Relaxed structures: GaAl2P3

In GaAl2P3, one Ga atom in 4 was replaced by Si, Sn or Hg. All runs used one cell of 24 atoms, in which the atoms and the lattice relaxed.

Si substituting for Ga in GaAl2P3 (P3m1), 1 in 4, relaxed in PBEsol (VASP):
{"group": "P3m1", "cell": {"a": 7.723, "c": 9.355}, "sites": [["Al", "1b", "1/3", "2/3", 0.6626], ["Al", "1c", "2/3", "1/3", 0.3371], ["Al", "3d", 0.1671, 0.3342, 0.3289], ["Al", "3d", 0.3298, 0.1649, 0.6671], ["Ga", "3d", 0.0035, 0.5018, 0.0014], ["P", "1a", 0, 0, 0.2409], ["P", "1b", "1/3", "2/3", 0.9155], ["P", "1c", "2/3", "1/3", 0.5915], ["P", "3d", 0.1659, 0.3318, 0.5814], ["P", "3d", 0.3259, 0.1629, 0.9213], ["P", "3d", 0.5008, 0.0016, 0.2513], ["Si", "1a", 0, 0, 0.9982]]}

Sn substituting for Ga in GaAl2P3 (P3m1), 1 in 4, relaxed in PBEsol (VASP):
{"group": "P3m1", "cell": {"a": 7.775, "c": 9.489}, "sites": [["Al", "1b", "1/3", "2/3", 0.6679], ["Al", "1c", "2/3", "1/3", 0.3295], ["Al", "3d", 0.169, 0.3381, 0.3358], ["Al", "3d", 0.3359, 0.168, 0.6611], ["Ga", "3d", 0.0046, 0.5023, 0.0031], ["P", "1a", 0, 0, 0.2655], ["P", "1b", "1/3", "2/3", 0.9173], ["P", "1c", "2/3", "1/3", 0.5782], ["P", "3d", 0.0003, 0.5002, 0.2506], ["P", "3d", 0.1673, 0.3347, 0.5855], ["P", "3d", 0.3537, 0.1769, 0.9115], ["Sn", "1a", 0, 0, 0.9989]]}

Hg substituting for Ga in GaAl2P3 (P3m1), 1 in 4, relaxed in PBEsol (VASP):
{"group": "P3m1", "cell": {"a": 7.734, "c": 9.572}, "sites": [["Al", "1b", "1/3", "2/3", 0.6709], ["Al", "1c", "2/3", "1/3", 0.3272], ["Al", "3d", 0.1672, 0.3345, 0.3369], ["Al", "3d", 0.3373, 0.1686, 0.6634], ["Ga", "3d", 0.0005, 0.5003, 0.0021], ["Hg", "1a", 0, 0, 0.0053], ["P", "1a", 0, 0, 0.2648], ["P", "1b", "1/3", "2/3", 0.9182], ["P", "1c", "2/3", "1/3", 0.5736], ["P", "3d", 0.0015, 0.5008, 0.2486], ["P", "3d", 0.1679, 0.3358, 0.5857], ["P", "3d", 0.3488, 0.1744, 0.91]]}
